Relaxed structures: Ge3Si3N8

The amount of O in Ge3Si3N8 was varied, by putting it in place of one N atom (next to 3 Ge) in cells of 28 and 14 atoms. In each cell the atoms and the lattice relaxed.

O substituting for N (next to 3 Ge) in Ge3Si3N8 (P-6), 6.25% O, spin-polarized, relaxed in PBE (VASP):
{"group": "P-6", "cell": {"a": 7.953, "c": 6.039}, "sites": [["Ge", "3j", 0.1721, 0.773, 0], ["Ge", "3k", 0.1646, 0.7784, 0.5], ["N", "1c", "1/3", "2/3", 0], ["N", "2i", "2/3", "1/3", 0.2493], ["N", "3j", 0.3489, 0.0406, 0], ["N", "3k", 0.3457, 0.0462, 0.5], ["N", "6l", 0.0158, 0.7044, 0.2464], ["O", "1d", "1/3", "2/3", 0.5], ["Si", "6l", 0.4149, 0.1773, 0.2486]]}

O substituting for N (next to 3 Ge) in Ge3Si3N8 (P-6), 12.5% O, relaxed in PBE (VASP):
{"group": "P-6", "cell": {"a": 8.031, "c": 3.02}, "sites": [["Ge", "3k", 0.1672, 0.7804, 0.5], ["N", "1e", "2/3", "1/3", 0], ["N", "3j", 0.0146, 0.705, 0], ["N", "3k", 0.3481, 0.0462, 0.5], ["O", "1d", "1/3", "2/3", 0.5], ["Si", "3j", 0.4164, 0.1795, 0]]}
